Computed properties of Ir3RhCu (Cm)

Ir3RhCu was modelled from Ir4Cu (I4/m) by replacing 25% of the Ir by Rh in an ordered pattern.

The DFT code relaxed the cell in r2SCAN, with the DFT code's soft PAW datasets, plane waves to 500 eV, Gaussian smearing of 0.1 eV. A copy was also relaxed with PBEsol and the machine-learned potential PET-OMat-S.

Computing times, on virtual CPUs of a shared AMD EPYC server
Method | k-points | One run
r2SCAN | 11×11×11 | 3.3 min on 1 CPU
PBEsol | 11×11×11 | 2.4 min on 1 CPU
r2SCAN+D3(BJ) | 11×11×11 | 2.4 min on 1 CPU
PET-OMat-S | n/a | under 1 s on 1 CPU
PBEsol+DMFT (w2dynamics) | 10×10×10 | not given
One run is the wall time to compute the 5-atom cell from scratch, at fixed geometry with those k-points, plus any analysis of its bands, orbitals and charges, which differs between methods. DMFT's k-points and times are for primitive cells, which can have fewer atoms, and one run covers its bands and all the iterations of its loop.

The density of states is a broadened average over interpolated bands, and can be 20% or more from the value at the Fermi level itself.

The crystal is monoclinic (Cm). Its primitive cell in POSCAR format:
Ir3RhCu
1.0
-3.0018 2.9862 1.8992
3.0018 -2.9862 1.8992
3.0071 2.9915 -1.8992
Cu Rh Ir
1 1 3
Direct
0.9993 0.9999 0.9992
0.2001 0.3971 0.5972
0.7995 0.6011 0.4006
0.6043 0.1981 0.8024
0.3969 0.8037 0.2006

Property | r2SCAN | PBEsol | PET-OMat-S
Volume per atom (Å³) | 13.64 | 13.47 | 13.94
Bulk modulus (GPa) | n/a | 321 | 267
Density of states within 0.4 eV of E_F (states/eV per atom) | 0.94 | 0.98 | n/a
Shear modulus (GPa) | n/a | 165 | 131
Debye temperature from elasticity (K) | n/a | 419 | 375

It has no band gap in r2SCAN, and the states at the Fermi level are mainly Ir d and Rh d. Dynamical mean-field theory (PBEsol+DMFT in w2dynamics; U = 4.5 eV and J = 0.67 eV on Rh d) describes the paramagnet at 600 K. Such results depend on U and J. The paramagnet is a Fermi liquid. It has a mass enhancement of 1.0 and no large unscreened d moment.

At 0 K, r2SCAN finds no imaginary vibration at the zone centre.